Relaxed structures: Al2NP

The amount of C in Al2NP was varied, by putting it in place of one P atom in cells of 64, 32 and 16 atoms. In each cell the atoms and the lattice relaxed.

Al2NP (Pmc21), relaxed in LDA (GPAW):
{"group": "Pmc2_1", "cell": {"a": 3.449, "b": 6.001, "c": 5.584}, "sites": [["Al", "2a", 0, 0.3725, 0.0406], ["Al", "2b", 0.5, 0.2108, 0.4604], ["N", "2a", 0, 0.3484, 0.3801], ["P", "2b", 0.5, 0.172, 0.8789]]}

Al2NP (Pmc21), relaxed in N12 (VASP):
{"group": "Pmc2_1", "cell": {"a": 3.436, "b": 5.952, "c": 5.538}, "sites": [["Al", "2a", 0, 0.3748, 0.0415], ["Al", "2b", 0.5, 0.2112, 0.4588], ["N", "2a", 0, 0.3468, 0.3802], ["P", "2b", 0.5, 0.1734, 0.8795]]}

Al2NP (Pmc21), relaxed in WC (SIESTA):
{"group": "Pmc2_1", "cell": {"a": 3.486, "b": 6.067, "c": 5.641}, "sites": [["Al", "2a", 0, 0.3725, 0.0398], ["Al", "2b", 0.5, 0.2101, 0.4614], ["N", "2a", 0, 0.3482, 0.3797], ["P", "2b", 0.5, 0.1722, 0.8792]]}

C substituting for P in Al2NP (Pmc21), 6.25% C, relaxed in r2SCAN (our DFT code):
64
Lattice="6.8428 6.0571 5.6186 -6.8428 6.0571 5.6186 6.8428 -6.0343 5.594" pbc="T T T"
Al 0.005 2.25 2.575
Al 1.711 -1.236 3.031
N 3.386 -2.079 3.538
P 1.711 1.04 3.528
Al -3.446 3.821 5.321
Al 0.026 3.713 5.389
Al 3.396 3.713 5.389
Al 3.226 -2.072 5.502
Al 5.153 1.285 5.847
Al 1.711 0.937 5.916
N 6.843 -3.926 6.268
C 1.711 -1.063 6.251
P 5.123 -1.012 6.273
N 0.009 2.045 6.297
N 3.412 2.045 6.297
N 6.853 2.167 6.294
P -5.132 5.037 6.315
P -1.695 5.017 6.3
P 1.711 5.029 6.298
P 5.116 5.017 6.3
Al 1.711 -1.227 8.245
Al 0.003 2.264 8.182
Al 3.419 2.264 8.182
Al 6.856 2.326 8.211
Al -3.426 8.308 8.194
Al 0.015 8.331 8.187
Al 3.406 8.331 8.187
Al 5.14 -1.251 8.605
Al 8.553 -1.271 8.622
Al 1.711 4.781 8.643
Al -1.738 4.781 8.674
Al 5.159 4.781 8.674
N 3.405 -2.07 9.011
N 6.845 -2.115 9.085
N 10.262 -2.115 9.085
P 1.711 1.001 9.061
P 5.15 1.049 9.106
P 8.553 1.031 9.09
N -0.005 3.94 9.092
N 3.426 3.94 9.092
P -1.696 7.095 9.108
P 1.711 7.083 9.131
P 5.117 7.095 9.108
N 6.878 3.978 9.157
Al 0.025 9.879 10.939
Al -0.013 3.809 10.992
Al 3.435 3.809 10.992
Al 7.038 3.985 11.12
Al 1.711 1.281 11.408
Al 5.177 1.33 11.435
Al 8.553 1.321 11.424
Al 11.93 1.33 11.435
Al 5.111 7.342 11.465
Al 1.711 7.355 11.472
N 3.422 2.131 11.887
N 6.878 2.195 11.891
N 10.229 2.195 11.891
P 1.711 5.035 11.902
P 5.141 5.045 11.892
N 3.411 8.224 11.913
Al 3.408 8.383 13.829
Al 5.124 4.806 14.224
N 6.86 3.987 14.63
P 5.114 7.106 14.725

C substituting for P in Al2NP (Pmc21), 6.25% C, relaxed in N12 (VASP):
64
Lattice="6.7658 5.9577 5.5396 -6.7658 5.9577 5.5396 6.7658 -5.9379 5.5184" pbc="T T T"
Al 0.007 2.232 2.526
Al 1.691 -1.212 3.012
N 3.352 -2.032 3.493
P 1.691 1.041 3.487
Al -3.408 3.74 5.236
Al 0.02 3.641 5.302
Al 3.363 3.641 5.302
Al 3.186 -2.055 5.418
Al 5.088 1.263 5.779
Al 1.691 0.922 5.855
N 6.761 -3.882 6.175
C 1.691 -1.052 6.159
P 5.067 -1.011 6.182
N 0.022 2.001 6.204
N 3.361 2.001 6.204
N 6.772 2.111 6.2
P -5.074 4.938 6.237
P -1.68 4.92 6.218
P 1.691 4.934 6.209
P 5.063 4.92 6.218
Al 1.691 -1.21 8.132
Al 0.006 2.241 8.06
Al 3.377 2.241 8.06
Al 6.775 2.307 8.082
Al -3.389 8.19 8.065
Al 0.017 8.206 8.063
Al 3.366 8.206 8.063
Al 5.077 -1.232 8.496
Al 8.457 -1.25 8.518
Al 1.691 4.707 8.532
Al -1.716 4.703 8.57
Al 5.099 4.703 8.57
N 3.357 -2.023 8.885
P 1.691 0.989 8.947
N 6.764 -2.064 8.955
N 10.15 -2.064 8.955
P 5.091 1.039 8.979
P 8.457 1.025 8.953
N -0.001 3.888 8.965
N 3.384 3.888 8.965
N 6.796 3.926 9.032
P -1.68 6.99 8.981
P 1.691 6.977 9.009
P 5.062 6.99 8.981
Al -0.004 3.73 10.833
Al 3.387 3.73 10.833
Al 0.025 9.698 10.776
Al 6.963 3.903 10.958
Al 1.691 1.253 11.27
Al 5.12 1.294 11.289
Al 8.457 1.292 11.267
Al 11.795 1.294 11.289
Al 1.691 7.23 11.331
Al 5.061 7.22 11.319
N 3.388 2.076 11.715
N 6.8 2.141 11.719
N 10.115 2.141 11.719
P 1.691 4.944 11.743
P 5.082 4.947 11.722
N 3.377 8.069 11.74
Al 3.374 8.265 13.621
Al 5.071 4.726 14.036
N 6.792 3.934 14.424
P 5.058 6.996 14.518

C substituting for P in Al2NP (Pmc21), 6.25% C, relaxed in WC (SIESTA):
64
Lattice="6.8614 6.0695 5.6369 -6.8614 6.0695 5.6369 6.8614 -6.0595 5.6262" pbc="T T T"
Al 0.005 2.251 2.583
Al 1.715 -1.234 3.046
N 3.397 -2.086 3.562
P 1.715 1.043 3.551
Al -3.458 3.833 5.344
Al 0.026 3.723 5.41
Al 3.405 3.723 5.41
Al 3.237 -2.083 5.53
Al 1.715 0.931 5.943
Al 5.165 1.278 5.869
N 6.859 -3.951 6.297
C 1.715 -1.07 6.283
P 5.14 -1.021 6.304
N 0.019 2.042 6.318
N 3.412 2.042 6.318
N 6.87 2.166 6.317
P -5.146 5.05 6.35
P -1.699 5.027 6.329
P 1.715 5.041 6.324
P 5.13 5.027 6.329
Al 0.007 2.256 8.217
Al 3.424 2.256 8.217
Al 6.874 2.324 8.244
Al -3.436 8.321 8.22
Al 0.016 8.342 8.215
Al 3.415 8.342 8.215
Al 1.715 -1.241 8.286
Al 5.152 -1.263 8.641
Al 8.577 -1.283 8.658
Al -1.742 4.79 8.705
Al 1.715 4.792 8.671
Al 5.173 4.79 8.705
N 3.407 -2.083 9.056
N 6.862 -2.128 9.127
N 10.292 -2.128 9.127
P 1.715 0.988 9.108
P 5.164 1.041 9.144
P 8.577 1.024 9.124
N -0.003 3.942 9.127
N 3.434 3.942 9.127
P -1.701 7.106 9.144
P 5.132 7.106 9.144
N 6.896 3.983 9.199
P 1.715 7.094 9.169
Al -0.011 3.807 11.038
Al 3.442 3.807 11.038
Al 0.027 9.903 10.981
Al 7.055 3.987 11.167
Al 1.715 1.266 11.457
Al 5.192 1.312 11.479
Al 8.577 1.307 11.462
Al 11.961 1.312 11.479
Al 5.127 7.348 11.506
Al 1.715 7.359 11.516
N 3.434 2.118 11.934
N 6.896 2.189 11.937
N 10.258 2.189 11.937
P 5.153 5.048 11.941
P 1.715 5.038 11.954
N 3.422 8.235 11.954
Al 3.419 8.394 13.881
Al 5.14 4.806 14.278
N 6.885 3.986 14.693
P 5.128 7.111 14.781

C substituting for P in Al2NP (Pmc21), 12.5% C, relaxed in r2SCAN (our DFT code):
32
Lattice="0 -6.0434 -5.6132 0 6.0115 -5.579 6.7439 0.016 5.5961" pbc="T T T"
Al 0.015 2.231 -8.628
Al 1.686 -1.266 -8.175
N 0.028 -2.112 -7.661
P 1.686 0.99 -7.642
Al 0.052 3.691 -5.873
Al 0.178 -2.101 -5.707
Al 3.194 -2.101 -5.707
Al 5.09 1.275 -5.358
Al 1.686 0.925 -5.263
N 0.04 -3.881 -4.935
C 1.686 -1.077 -4.939
P 5.106 -1.045 -4.921
N 0.015 2.045 -4.906
N 3.357 2.045 -4.906
P 1.686 4.986 -4.886
Al 3.357 -3.781 -3.049
Al 0.021 2.291 -3.016
Al 3.351 2.291 -3.016
Al 1.686 -1.253 -2.947
Al 5.075 -1.277 -2.57
Al 5.041 4.751 -2.553
N 0.024 -2.107 -2.191
N 3.347 -2.107 -2.191
P 5.069 -5.008 -2.112
P 1.686 0.964 -2.14
P 5.047 1.02 -2.095
N 3.344 3.932 -2.048
Al 3.32 -2.32 -0.294
Al 1.686 1.265 0.192
Al 5.026 1.291 0.238
P 5.01 -1.029 0.675
N 3.332 2.163 0.679

C substituting for P in Al2NP (Pmc21), 12.5% C, relaxed in PBEsol (our DFT code):
32
Lattice="0 -6.0425 -5.6149 0 6.003 -5.5724 6.7407 0.0198 5.5937" pbc="T T T"
Al 0.015 2.226 -8.63
Al 1.685 -1.268 -8.163
N 0.027 -2.112 -7.654
P 1.685 0.99 -7.633
Al 0.061 3.674 -5.877
Al 0.175 -2.1 -5.706
Al 3.195 -2.1 -5.706
Al 5.087 1.272 -5.347
Al 1.685 0.919 -5.246
N 0.038 -3.88 -4.942
C 1.685 -1.078 -4.943
P 5.115 -1.051 -4.921
N 0.022 2.031 -4.904
N 3.349 2.031 -4.904
P 1.685 4.978 -4.875
Al 3.356 -3.777 -3.057
Al 1.685 -1.259 -2.953
Al 0.024 2.296 -3.016
Al 3.347 2.296 -3.016
Al 5.072 -1.28 -2.562
Al 5.039 4.742 -2.541
N 0.03 -2.101 -2.198
N 3.341 -2.101 -2.198
P 5.068 -5.006 -2.114
P 1.685 0.956 -2.136
P 5.043 1.017 -2.093
N 3.344 3.931 -2.039
Al 3.309 -2.329 -0.305
Al 1.685 1.266 0.197
Al 5.024 1.291 0.246
P 4.996 -1.032 0.672
N 3.332 2.162 0.673

C substituting for P in Al2NP (Pmc21), 12.5% C, relaxed in N12 (VASP):
32
Lattice="0 -5.9591 -5.5462 0 5.911 -5.4945 6.6626 0.024 5.5203" pbc="T T T"
Al 0.015 2.201 -8.523
Al 1.666 -1.254 -8.042
N 0.025 -2.077 -7.553
P 1.666 0.98 -7.529
Al 0.065 3.604 -5.804
Al 0.175 -2.088 -5.638
Al 3.156 -2.088 -5.638
Al 5.027 1.245 -5.267
Al 1.666 0.908 -5.164
N 0.037 -3.84 -4.884
C 1.666 -1.068 -4.885
P 5.056 -1.055 -4.859
N 0.022 1.989 -4.842
N 3.309 1.989 -4.842
P 1.666 4.89 -4.798
Al 3.317 -3.71 -3.028
Al 0.025 2.279 -2.986
Al 3.306 2.279 -2.986
Al 1.666 -1.245 -2.916
Al 5.011 -1.264 -2.523
Al 4.983 4.671 -2.497
N 0.032 -2.061 -2.17
N 3.299 -2.061 -2.17
P 5.011 -4.926 -2.091
P 1.666 0.947 -2.109
P 4.983 1.009 -2.066
N 3.307 3.882 -2.006
Al 3.266 -2.307 -0.31
Al 1.666 1.243 0.205
Al 4.967 1.269 0.253
P 4.938 -1.031 0.662
N 3.294 2.119 0.662

C substituting for P in Al2NP (Pmc21), 12.5% C, relaxed in HSE06 (our DFT code):
32
Lattice="0 -6.0388 -5.6059 0 6.0021 -5.5665 6.7365 0.0183 5.5862" pbc="T T T"
Al 0.014 2.23 -8.618
Al 1.684 -1.27 -8.156
N 0.028 -2.114 -7.646
P 1.684 0.985 -7.628
Al 0.055 3.682 -5.865
Al 0.177 -2.098 -5.697
Al 3.192 -2.098 -5.697
Al 5.085 1.272 -5.343
Al 1.684 0.92 -5.248
N 0.039 -3.876 -4.93
C 1.684 -1.077 -4.934
P 5.105 -1.047 -4.914
N 0.017 2.039 -4.898
N 3.351 2.039 -4.898
P 1.684 4.977 -4.873
Al 3.354 -3.772 -3.051
Al 0.023 2.295 -3.015
Al 3.345 2.295 -3.015
Al 1.684 -1.257 -2.947
Al 5.07 -1.281 -2.563
Al 5.035 4.74 -2.543
N 0.025 -2.106 -2.19
N 3.343 -2.106 -2.19
P 5.065 -5.006 -2.11
P 1.684 0.958 -2.132
P 5.039 1.014 -2.09
N 3.34 3.925 -2.041
Al 3.313 -2.32 -0.298
Al 1.684 1.265 0.199
Al 5.02 1.291 0.243
P 5 -1.028 0.672
N 3.329 2.162 0.676

C substituting for P in Al2NP (Pmc21), 12.5% C, relaxed in WC (SIESTA):
32
Lattice="0 -6.069 -5.6409 0 6.0322 -5.6013 6.7584 0.0184 5.6211" pbc="T T T"
Al 0.015 2.233 -8.669
Al 1.69 -1.268 -8.211
N 0.028 -2.12 -7.688
P 1.69 0.995 -7.668
Al 0.063 3.695 -5.904
Al 0.174 -2.106 -5.73
Al 3.205 -2.106 -5.73
Al 5.1 1.277 -5.381
Al 1.69 0.923 -5.278
N 0.038 -3.894 -4.964
C 1.69 -1.078 -4.963
P 5.13 -1.053 -4.945
N 0.024 2.044 -4.926
N 3.355 2.044 -4.926
P 1.69 5.008 -4.902
Al 3.364 -3.799 -3.068
Al 1.69 -1.264 -2.967
Al 0.025 2.303 -3.025
Al 3.354 2.303 -3.025
Al 5.085 -1.283 -2.584
Al 5.052 4.767 -2.565
N 0.03 -2.112 -2.206
N 3.349 -2.112 -2.206
P 5.082 -5.031 -2.123
P 1.69 0.957 -2.147
P 5.056 1.02 -2.103
N 3.352 3.949 -2.048
Al 3.317 -2.337 -0.302
Al 1.69 1.273 0.188
Al 5.038 1.295 0.24
P 5.007 -1.034 0.676
N 3.342 2.175 0.677

C substituting for P in Al2NP (Pmc21), 25% C, relaxed in r2SCAN (our DFT code):
16
Lattice="-3.273 -0.0268 -5.5738 3.273 -0.0268 -5.5738 -3.273 -6.0332 -0.0289" pbc="T T T"
Al -3.273 -3.767 -8.61
Al -1.637 -1.301 -8.462
N -0.002 -2.125 -7.698
P -1.637 -5.066 -7.614
Al -3.403 -2.195 -5.756
Al 0.13 -2.195 -5.756
Al -4.91 -4.793 -5.376
Al -1.637 -5.065 -5.267
N -3.271 -3.939 -4.91
N -0.002 -3.939 -4.91
C 1.637 -1.106 -4.916
P -1.637 -1.011 -4.887
Al -3.273 -3.74 -3.036
Al -1.637 -1.239 -2.597
P -1.637 -5.088 -2.141
N 0.002 -2.098 -2.125

C substituting for P in Al2NP (Pmc21), 25% C, relaxed in PBEsol (our DFT code):
16
Lattice="-3.2656 -0.0337 -5.575 3.2656 -0.0337 -5.575 -3.2656 -6.0354 -0.0364" pbc="T T T"
Al -3.269 -3.773 -8.62
Al -1.633 -1.317 -8.471
N -0.006 -2.133 -7.7
P -1.633 -5.076 -7.618
Al -3.395 -2.206 -5.765
Al 0.13 -2.206 -5.765
Al -4.898 -4.797 -5.376
Al -1.633 -5.08 -5.265
N -3.255 -3.947 -4.921
N -0.011 -3.947 -4.921
C 1.633 -1.115 -4.922
P -1.633 -1.015 -4.887
Al -3.262 -3.74 -3.045
Al -1.633 -1.239 -2.595
P -1.633 -5.101 -2.143
N 0.006 -2.099 -2.125

C substituting for P in Al2NP (Pmc21), 25% C, relaxed in LDA (GPAW):
16
Lattice="-3.2433 -0.0339 -5.5426 3.2433 -0.0339 -5.5426 -3.2433 -5.996 -0.0366" pbc="T T T"
Al -3.246 -3.752 -8.569
Al -1.622 -1.31 -8.422
N -0.006 -2.12 -7.655
P -1.622 -5.044 -7.573
Al -3.372 -2.189 -5.731
Al 0.129 -2.189 -5.731
Al -4.865 -4.766 -5.349
Al -1.622 -5.046 -5.236
N -3.232 -3.921 -4.893
N -0.011 -3.921 -4.893
C 1.622 -1.108 -4.893
P -1.622 -1.007 -4.858
Al -3.24 -3.718 -3.027
Al -1.622 -1.23 -2.581
P -1.622 -5.069 -2.13
N 0.006 -2.086 -2.113

C substituting for P in Al2NP (Pmc21), 25% C, relaxed in N12 (VASP):
16
Lattice="-3.2272 -0.0433 -5.505 3.2272 -0.0433 -5.505 -3.2272 -5.9507 -0.0468" pbc="T T T"
Al -3.227 -3.719 -8.53
Al -1.614 -1.316 -8.352
N -0.005 -2.109 -7.602
P -1.614 -5.017 -7.533
Al -3.367 -2.196 -5.698
Al 0.14 -2.196 -5.698
Al -4.841 -4.746 -5.31
Al -1.614 -5.012 -5.2
N -3.218 -3.911 -4.872
N -0.01 -3.911 -4.872
C 1.614 -1.105 -4.851
P -1.614 -1.028 -4.835
Al -3.228 -3.675 -3.025
Al -1.614 -1.228 -2.567
P -1.614 -5.023 -2.127
N 0.005 -2.066 -2.097

C substituting for P in Al2NP (Pmc21), 25% C, relaxed in HSE06 (our DFT code):
16
Lattice="-3.2648 -0.0297 -5.5678 3.2648 -0.0297 -5.5678 -3.2648 -6.0283 -0.0321" pbc="T T T"
Al -3.269 -3.76 -8.609
Al -1.632 -1.307 -8.458
N -0.003 -2.128 -7.69
P -1.632 -5.066 -7.61
Al -3.394 -2.196 -5.753
Al 0.129 -2.196 -5.753
Al -4.897 -4.791 -5.363
Al -1.632 -5.069 -5.262
N -3.259 -3.939 -4.909
N -0.006 -3.939 -4.909
C 1.632 -1.111 -4.914
P -1.632 -1.013 -4.879
Al -3.261 -3.731 -3.041
Al -1.632 -1.24 -2.592
P -1.632 -5.088 -2.135
N 0.003 -2.098 -2.122

C substituting for P in Al2NP (Pmc21), 25% C, relaxed in WC (SIESTA):
16
Lattice="-3.2767 -0.0312 -5.6013 3.2767 -0.0312 -5.6013 -3.2767 -6.0595 -0.0337" pbc="T T T"
Al -3.28 -3.789 -8.654
Al -1.638 -1.318 -8.511
P -1.638 -5.095 -7.65
N -0.005 -2.138 -7.734
Al -3.406 -2.21 -5.789
Al 0.129 -2.21 -5.789
Al -4.915 -4.815 -5.405
Al -1.638 -5.099 -5.293
N -3.265 -3.959 -4.94
N -0.011 -3.959 -4.94
C 1.638 -1.113 -4.943
P -1.638 -1.014 -4.912
Al -3.274 -3.758 -3.053
Al -1.638 -1.241 -2.616
P -1.638 -5.121 -2.149
N 0.005 -2.107 -2.133
